Relaxed structures: MgY

One point defect at a time was put into MgY: Mg-on-Y antisite (next to 12 Y); Y vacancy (next to 3 Mg and 9 Y); C interstitial. The perfect cell has 24 atoms. Its lattice was held, and the atoms relaxed.

MgY (P-6m2), relaxed in r2SCAN (our DFT code):
{"group": "P-6m2", "cell": {"a": 3.466, "c": 16.544}, "sites": [["Mg", "1f", "2/3", "1/3", 0.5], ["Mg", "2h", "1/3", "2/3", 0.3468], ["Y", "1c", "1/3", "2/3", 0], ["Y", "2i", "2/3", "1/3", 0.1783]]}

A neutral Mg-on-Y antisite (next to 12 Y) in MgY (P-6m2), 24-atom cell, relaxed in r2SCAN (our DFT code):
{"group": "P-6m2", "cell": {"a": 6.932, "c": 16.544}, "sites": [["Mg", "1a", 0, 0, 0], ["Mg", "1f", "2/3", "1/3", 0.5], ["Mg", "2g", 0, 0, 0.3427], ["Mg", "3k", 0.1664, 0.3328, 0.5], ["Mg", "6n", 0.0075, 0.5037, 0.3467], ["Y", "2i", "2/3", "1/3", 0.1831], ["Y", "3j", 0.5042, 0.0084, 0], ["Y", "6n", 0.1665, 0.333, 0.1737]]}

A neutral Mg-on-Y antisite (next to 12 Y) in MgY (P-6m2), 24-atom cell, relaxed in PBEsol (VASP):
{"group": "P-6m2", "cell": {"a": 6.789, "c": 16.421}, "sites": [["Mg", "1a", 0, 0, 0], ["Mg", "1f", "2/3", "1/3", 0.5], ["Mg", "2g", 0, 0, 0.3413], ["Mg", "3k", 0.1664, 0.3328, 0.5], ["Mg", "6n", 0.0047, 0.5024, 0.3446], ["Y", "2i", "2/3", "1/3", 0.1789], ["Y", "3j", 0.5041, 0.0081, 0], ["Y", "6n", 0.1665, 0.333, 0.1718]]}

A neutral Y vacancy (next to 3 Mg and 9 Y) in MgY (P-6m2), 24-atom cell, relaxed in r2SCAN (our DFT code):
{"group": "P3", "cell": {"a": 6.932, "c": 16.544}, "sites": [["Mg", "1b", "1/3", "2/3", 0.5011], ["Mg", "1c", "2/3", "1/3", 0.349], ["Mg", "1c", "2/3", "1/3", 0.6571], ["Mg", "3d", 0.1095, 0.7748, 0.6558], ["Mg", "3d", 0.1448, 0.8115, 0.3475], ["Mg", "3d", 0.3349, 0.1396, 0.502], ["Y", "1b", "1/3", "2/3", 0.1755], ["Y", "1c", "2/3", "1/3", 0.001], ["Y", "3d", 0.1279, 0.7923, 0.999], ["Y", "3d", 0.333, 0.1398, 0.18], ["Y", "3d", 0.3644, 0.0356, 0.8204]]}

A neutral Y vacancy (next to 3 Mg and 9 Y) in MgY (P-6m2), 24-atom cell, relaxed in PBEsol (VASP):
{"group": "P3", "cell": {"a": 6.789, "c": 16.421}, "sites": [["Mg", "1b", "1/3", "2/3", 0.5009], ["Mg", "1c", "2/3", "1/3", 0.3463], ["Mg", "1c", "2/3", "1/3", 0.6597], ["Mg", "3d", 0.1148, 0.7806, 0.6583], ["Mg", "3d", 0.1512, 0.8172, 0.345], ["Mg", "3d", 0.3346, 0.1457, 0.5017], ["Y", "1b", "1/3", "2/3", 0.1727], ["Y", "1c", "2/3", "1/3", 0.0014], ["Y", "3d", 0.1323, 0.7967, 0.0001], ["Y", "3d", 0.3326, 0.1439, 0.1767], ["Y", "3d", 0.3656, 0.0354, 0.8238]]}

A neutral C interstitial in MgY (P-6m2), 24-atom cell, relaxed in r2SCAN (our DFT code) (doubtful: the cells may differ in a second way, such as a distortion that only some of them made, so their differences needn't come from the stated change):
{"group": "P3m1", "cell": {"a": 6.932, "c": 16.544}, "sites": [["C", "1a", 0, 0, 0.0888], ["Mg", "1a", 0, 0, 0.3449], ["Mg", "1a", 0, 0, 0.6488], ["Mg", "1c", "2/3", "1/3", 0.4964], ["Mg", "3d", 0.0023, 0.5012, 0.6475], ["Mg", "3d", 0.0055, 0.5028, 0.3447], ["Mg", "3d", 0.166, 0.332, 0.497], ["Y", "1b", "1/3", "2/3", 0.989], ["Y", "1c", "2/3", "1/3", 0.1831], ["Y", "1c", "2/3", "1/3", 0.8112], ["Y", "3d", 0.162, 0.3239, 0.1741], ["Y", "3d", 0.1665, 0.333, 0.8164], ["Y", "3d", 0.3237, 0.1618, 0.9994]]}

A neutral C interstitial in MgY (P-6m2), 24-atom cell, relaxed in PBEsol (VASP) (doubtful: the cells may differ in a second way, such as a distortion that only some of them made, so their differences needn't come from the stated change):
{"group": "P3m1", "cell": {"a": 6.789, "c": 16.421}, "sites": [["C", "1a", 0, 0, 0.0873], ["Mg", "1a", 0, 0, 0.3441], ["Mg", "1a", 0, 0, 0.6506], ["Mg", "1c", "2/3", "1/3", 0.497], ["Mg", "3d", 0.0012, 0.5006, 0.6501], ["Mg", "3d", 0.0013, 0.5006, 0.3424], ["Mg", "3d", 0.1666, 0.3332, 0.4971], ["Y", "1b", "1/3", "2/3", 0.9912], ["Y", "1c", "2/3", "1/3", 0.1756], ["Y", "1c", "2/3", "1/3", 0.8147], ["Y", "3d", 0.1624, 0.3248, 0.1736], ["Y", "3d", 0.1664, 0.3329, 0.819], ["Y", "3d", 0.3244, 0.1622, 0.9976]]}
